Relaxed structures: ZrRuSb

In ZrRuSb, one Sb atom in 8 was replaced by Si, Ge or Pb. All runs used one cell of 24 atoms, in which the atoms and the lattice relaxed.

ZrRuSb (F-43m), relaxed in r2SCAN (our DFT code):
{"group": "F-43m", "cell": {"a": 6.314}, "sites": [["Ru", "4d", 0.25, 0.25, 0.75], ["Sb", "4b", 0, 0, 0.5], ["Zr", "4a", 0, 0, 0]]}

ZrRuSb (F-43m), relaxed in SG4 (VASP):
{"group": "F-43m", "cell": {"a": 6.266}, "sites": [["Ru", "4d", 0.25, 0.25, 0.75], ["Sb", "4b", 0, 0, 0.5], ["Zr", "4a", 0, 0, 0]]}

ZrRuSb (F-43m), relaxed in r2SCAN+SOC (our DFT code):
{"group": "F-43m", "cell": {"a": 6.314}, "sites": [["Ru", "4d", 0.25, 0.25, 0.75], ["Sb", "4b", 0, 0, 0.5], ["Zr", "4a", 0, 0, 0]]}

ZrRuSb (F-43m), relaxed in HSE06 (our DFT code):
{"group": "F-43m", "cell": {"a": 6.282}, "sites": [["Ru", "4d", 0.25, 0.25, 0.75], ["Sb", "4b", 0, 0, 0.5], ["Zr", "4a", 0, 0, 0]]}

ZrRuSb (F-43m), relaxed in HISS (our DFT code):
{"group": "F-43m", "cell": {"a": 6.266}, "sites": [["Ru", "4d", 0.25, 0.25, 0.75], ["Sb", "4b", 0, 0, 0.5], ["Zr", "4a", 0, 0, 0]]}

Si substituting for Sb in ZrRuSb (F-43m), 1 in 8, relaxed in r2SCAN (our DFT code):
{"group": "F-43m", "cell": {"a": 12.569}, "sites": [["Ru", "16e", 0.1252, 0.1252, 0.1252], ["Ru", "16e", 0.1278, 0.1278, 0.6278], ["Sb", "4c", 0.25, 0.25, 0.25], ["Sb", "24f", 0, 0, 0.2494], ["Si", "4d", 0.25, 0.25, 0.75], ["Zr", "4a", 0, 0, 0], ["Zr", "4b", 0, 0, 0.5], ["Zr", "24g", 0.0046, 0.25, 0.75]]}

Si substituting for Sb in ZrRuSb (F-43m), 1 in 8, relaxed in PBEsol (our DFT code):
{"group": "F-43m", "cell": {"a": 12.48}, "sites": [["Ru", "16e", 0.1251, 0.1251, 0.1251], ["Ru", "16e", 0.1278, 0.1278, 0.6278], ["Sb", "4c", 0.25, 0.25, 0.25], ["Sb", "24f", 0, 0, 0.2494], ["Si", "4d", 0.25, 0.25, 0.75], ["Zr", "4a", 0, 0, 0], ["Zr", "4b", 0, 0, 0.5], ["Zr", "24g", 0.0042, 0.25, 0.75]]}

Si substituting for Sb in ZrRuSb (F-43m), 1 in 8, relaxed in SG4 (VASP):
{"group": "F-43m", "cell": {"a": 12.474}, "sites": [["Ru", "16e", 0.1252, 0.1252, 0.1252], ["Ru", "16e", 0.1277, 0.1277, 0.6277], ["Sb", "4c", 0.25, 0.25, 0.25], ["Sb", "24f", 0, 0, 0.2495], ["Si", "4d", 0.25, 0.25, 0.75], ["Zr", "4a", 0, 0, 0], ["Zr", "4b", 0, 0, 0.5], ["Zr", "24g", 0.0042, 0.25, 0.75]]}

Si substituting for Sb in ZrRuSb (F-43m), 1 in 8, relaxed in r2SCAN+SOC (our DFT code):
{"group": "F-43m", "cell": {"a": 12.569}, "sites": [["Ru", "16e", 0.1252, 0.1252, 0.1252], ["Ru", "16e", 0.1278, 0.1278, 0.6278], ["Sb", "4c", 0.25, 0.25, 0.25], ["Sb", "24f", 0, 0, 0.2494], ["Si", "4d", 0.25, 0.25, 0.75], ["Zr", "4a", 0, 0, 0], ["Zr", "4b", 0, 0, 0.5], ["Zr", "24g", 0.0047, 0.25, 0.75]]}

Si substituting for Sb in ZrRuSb (F-43m), 1 in 8, relaxed in HSE06 (our DFT code):
{"group": "F-43m", "cell": {"a": 12.506}, "sites": [["Ru", "16e", 0.1253, 0.1253, 0.1253], ["Ru", "16e", 0.128, 0.128, 0.628], ["Sb", "4c", 0.25, 0.25, 0.25], ["Sb", "24f", 0, 0, 0.2491], ["Si", "4d", 0.25, 0.25, 0.75], ["Zr", "4a", 0, 0, 0], ["Zr", "4b", 0, 0, 0.5], ["Zr", "24g", 0.0032, 0.25, 0.75]]}

Ge substituting for Sb in ZrRuSb (F-43m), 1 in 8, relaxed in r2SCAN (our DFT code):
{"group": "F-43m", "cell": {"a": 12.584}, "sites": [["Ge", "4d", 0.25, 0.25, 0.75], ["Ru", "16e", 0.1252, 0.1252, 0.1252], ["Ru", "16e", 0.1263, 0.1263, 0.6263], ["Sb", "4c", 0.25, 0.25, 0.25], ["Sb", "24f", 0, 0, 0.2492], ["Zr", "4a", 0, 0, 0], ["Zr", "4b", 0, 0, 0.5], ["Zr", "24g", 0.0035, 0.25, 0.75]]}

Ge substituting for Sb in ZrRuSb (F-43m), 1 in 8, relaxed in PBEsol (our DFT code):
{"group": "F-43m", "cell": {"a": 12.496}, "sites": [["Ge", "4d", 0.25, 0.25, 0.75], ["Ru", "16e", 0.1252, 0.1252, 0.1252], ["Ru", "16e", 0.1263, 0.1263, 0.6263], ["Sb", "4c", 0.25, 0.25, 0.25], ["Sb", "24f", 0, 0, 0.2492], ["Zr", "4a", 0, 0, 0], ["Zr", "4b", 0, 0, 0.5], ["Zr", "24g", 0.0033, 0.25, 0.75]]}

Ge substituting for Sb in ZrRuSb (F-43m), 1 in 8, relaxed in SG4 (VASP):
{"group": "F-43m", "cell": {"a": 12.489}, "sites": [["Ge", "4d", 0.25, 0.25, 0.75], ["Ru", "16e", 0.1252, 0.1252, 0.1252], ["Ru", "16e", 0.1262, 0.1262, 0.6262], ["Sb", "4c", 0.25, 0.25, 0.25], ["Sb", "24f", 0, 0, 0.2492], ["Zr", "4a", 0, 0, 0], ["Zr", "4b", 0, 0, 0.5], ["Zr", "24g", 0.0033, 0.25, 0.75]]}

Ge substituting for Sb in ZrRuSb (F-43m), 1 in 8, relaxed in r2SCAN+SOC (our DFT code):
{"group": "F-43m", "cell": {"a": 12.584}, "sites": [["Ge", "4d", 0.25, 0.25, 0.75], ["Ru", "16e", 0.1252, 0.1252, 0.1252], ["Ru", "16e", 0.1263, 0.1263, 0.6263], ["Sb", "4c", 0.25, 0.25, 0.25], ["Sb", "24f", 0, 0, 0.2492], ["Zr", "4a", 0, 0, 0], ["Zr", "4b", 0, 0, 0.5], ["Zr", "24g", 0.0036, 0.25, 0.75]]}

Ge substituting for Sb in ZrRuSb (F-43m), 1 in 8, relaxed in HSE06 (our DFT code):
{"group": "F-43m", "cell": {"a": 12.522}, "sites": [["Ge", "4d", 0.25, 0.25, 0.75], ["Ru", "16e", 0.1253, 0.1253, 0.1253], ["Ru", "16e", 0.1265, 0.1265, 0.6265], ["Sb", "4c", 0.25, 0.25, 0.25], ["Sb", "24f", 0, 0, 0.2488], ["Zr", "4a", 0, 0, 0], ["Zr", "4b", 0, 0, 0.5], ["Zr", "24g", 0.0015, 0.25, 0.75]]}

Pb substituting for Sb in ZrRuSb (F-43m), 1 in 8, relaxed in r2SCAN (our DFT code):
{"group": "F-43m", "cell": {"a": 12.658}, "sites": [["Pb", "4d", 0.25, 0.25, 0.75], ["Ru", "16e", 0.1228, 0.1228, 0.6228], ["Ru", "16e", 0.1254, 0.1254, 0.1254], ["Sb", "4c", 0.25, 0.25, 0.25], ["Sb", "24f", 0, 0, 0.2483], ["Zr", "4a", 0, 0, 0], ["Zr", "4b", 0, 0, 0.5], ["Zr", "24g", 0.0038, 0.25, 0.25]]}

Pb substituting for Sb in ZrRuSb (F-43m), 1 in 8, relaxed in PBEsol (our DFT code):
{"group": "F-43m", "cell": {"a": 12.568}, "sites": [["Pb", "4d", 0.25, 0.25, 0.75], ["Ru", "16e", 0.1226, 0.1226, 0.6226], ["Ru", "16e", 0.1254, 0.1254, 0.1254], ["Sb", "4c", 0.25, 0.25, 0.25], ["Sb", "24f", 0, 0, 0.2482], ["Zr", "4a", 0, 0, 0], ["Zr", "4b", 0, 0, 0.5], ["Zr", "24g", 0.0031, 0.25, 0.25]]}

Pb substituting for Sb in ZrRuSb (F-43m), 1 in 8, relaxed in SG4 (VASP):
{"group": "F-43m", "cell": {"a": 12.561}, "sites": [["Pb", "4d", 0.25, 0.25, 0.75], ["Ru", "16e", 0.1226, 0.1226, 0.6226], ["Ru", "16e", 0.1254, 0.1254, 0.1254], ["Sb", "4c", 0.25, 0.25, 0.25], ["Sb", "24f", 0, 0, 0.2482], ["Zr", "4a", 0, 0, 0], ["Zr", "4b", 0, 0, 0.5], ["Zr", "24g", 0.003, 0.25, 0.25]]}

Pb substituting for Sb in ZrRuSb (F-43m), 1 in 8, relaxed in r2SCAN+SOC (our DFT code):
{"group": "F-43m", "cell": {"a": 12.656}, "sites": [["Pb", "4d", 0.25, 0.25, 0.75], ["Ru", "16e", 0.1227, 0.1227, 0.6227], ["Ru", "16e", 0.1255, 0.1255, 0.1255], ["Sb", "4c", 0.25, 0.25, 0.25], ["Sb", "24f", 0, 0, 0.2483], ["Zr", "4a", 0, 0, 0], ["Zr", "4b", 0, 0, 0.5], ["Zr", "24g", 0.0034, 0.25, 0.25]]}

Pb substituting for Sb in ZrRuSb (F-43m), 1 in 8, relaxed in HSE06 (our DFT code):
{"group": "F-43m", "cell": {"a": 12.596}, "sites": [["Pb", "4d", 0.25, 0.25, 0.75], ["Ru", "16e", 0.123, 0.123, 0.623], ["Ru", "16e", 0.1255, 0.1255, 0.1255], ["Sb", "4c", 0.25, 0.25, 0.25], ["Sb", "24f", 0, 0, 0.2477], ["Zr", "4a", 0, 0, 0], ["Zr", "4b", 0, 0, 0.5], ["Zr", "24g", 0.0054, 0.25, 0.25]]}

Pb substituting for Sb in ZrRuSb (F-43m), 1 in 8, relaxed in HISS (our DFT code):
{"group": "F-43m", "cell": {"a": 12.563}, "sites": [["Pb", "4d", 0.25, 0.25, 0.75], ["Ru", "16e", 0.123, 0.123, 0.623], ["Ru", "16e", 0.1255, 0.1255, 0.1255], ["Sb", "4c", 0.25, 0.25, 0.25], ["Sb", "24f", 0, 0, 0.2477], ["Zr", "4a", 0, 0, 0], ["Zr", "4b", 0, 0, 0.5], ["Zr", "24g", 0.0055, 0.25, 0.25]]}
